Relaxed structures: YRh2

One point defect at a time was put into YRh2: Y vacancy; Rh vacancy; B interstitial. The perfect cell has 24 atoms. Its lattice was held, and the atoms relaxed.

A neutral Y vacancy in YRh2 (Fd-3m), 24-atom cell, relaxed in PBEsol (VASP):
{"group": "P-43m", "cell": {"a": 7.442}, "sites": [["Rh", "4e", 0.3771, 0.3771, 0.6229], ["Rh", "12i", 0.1298, 0.1298, 0.6191], ["Y", "3c", 0, 0.5, 0.5], ["Y", "4e", 0.2177, 0.2177, 0.2177]]}

A neutral Rh vacancy in YRh2 (Fd-3m), 24-atom cell, relaxed in PBEsol (VASP):
{"group": "R-3m", "cell": {"a": 10.524, "c": 12.89}, "sites": [["Rh", "9e", 0, 0.5, 0], ["Rh", "18g", 0, 0.2502, 0.5], ["Rh", "18h", 0.082, 0.164, 0.1676], ["Y", "6c", 0, 0, 0.3768], ["Y", "18h", 0.0001, 0.5001, 0.3756]]}

A neutral B interstitial in YRh2 (Fd-3m), 24-atom cell, relaxed in PBEsol (VASP):
25
Lattice="-7.4418 0 0 0 7.4418 0 0 0 -7.4418" pbc="T T T"
Y -7.433 7.401 -7.377
Rh -6.549 4.657 -6.553
Rh -4.689 6.518 -6.553
Rh -2.92 0.997 -6.434
Rh -1.029 2.888 -6.434
B -3.037 3.005 -5.889
Y -5.559 1.881 -5.63
Y -1.913 5.527 -5.63
Rh -4.461 4.429 -4.921
Rh -0.812 0.78 -4.762
Rh -6.417 6.385 -4.609
Rh -2.611 2.579 -4.097
Y -0.009 3.686 -3.705
Y -3.718 7.419 -3.705
Rh -6.557 0.926 -2.822
Rh -4.791 2.831 -2.779
Rh -2.862 4.759 -2.779
Rh -0.958 6.525 -2.822
Y -5.727 5.695 -1.968
Y -1.852 1.82 -1.647
Rh -4.721 0.929 -0.968
Rh -0.961 4.689 -0.968
Rh -6.64 2.749 -0.918
Rh -2.781 6.608 -0.918
Y -3.971 3.939 -0.381
